Crystal record: Y2ScBN4 (Pmmm)

This crystal was modelled from Y2ScGaN4 (Pmmm; itself made from ScN by substitution) by replacing Ga by B.

The geometry is from r2SCAN (VASP, 520 eV cutoff) under symmetry constraints. Single-point runs followed with the hybrid HSE06 (VASP). Values from PBEsol (Quantum ESPRESSO) and the machine-learned potential PET-MAD-S 1.6 follow a separate relaxation.

Computing times, on virtual CPUs of a shared Intel Xeon server
Method | k-points | One run
r2SCAN (VASP) | 8×6×4 | not given
PBEsol (Quantum ESPRESSO) | 8×6×4 | 3.3 min on 2 CPUs
r2SCAN+rVV10 (VASP) | 8×6×4 | not given
HSE06 (VASP) | 4×3×2 | not given
Hartree-Fock (VASP) | 4×3×2 | not given
PET-MAD-S 1.6 | n/a | under 1 s on 1 CPU
One run is the wall time to compute the 8-atom cell from scratch, at fixed geometry with those k-points, plus any analysis of its bands, orbitals and charges, which differs between methods.

A machine-learned potential finds that this structure, once disturbed, distorts and gains at least 797 meV per atom.

Orthorhombic, Pmmm (No. 47), with a = 3.278 Å, b = 4.639 Å, c = 6.483 Å
N 2r (0, 1/2, 0.268), 1d (1/2, 0, 1/2), 1b (1/2, 0, 0)
Sc 1f (1/2, 1/2, 0)
B 1h (1/2, 1/2, 1/2)
Y 2q (0, 0, 0.260)

Y has 6 N at 2.26 to 2.35 Å; Sc has 6 N at 2.32 to 2.39 Å; B has 6 N at 2.22 to 2.32 Å.

Method | Band gap (eV) | Formation energy (eV/atom) | Volume per atom (Å³)
r2SCAN | 0.06 | −0.775 | 12.32
HSE06 | 0.67 | n/a | n/a
PBEsol | 0.00 | −0.724 | 11.99
PET-MAD-S 1.6 | n/a | −0.803 | 12.38

The r2SCAN gap is so narrow that the bands may be crossed or inverted. Hartree-Fock typically makes a semiconductor's gap 5.9 eV too wide. Hartree-Fock in the program VASP disagrees on the band gap, giving 6.64 eV.

At 0 K, PET-MAD-S 1.6 finds it unstable, with imaginary vibration at the zone centre (down to 650i cm⁻¹).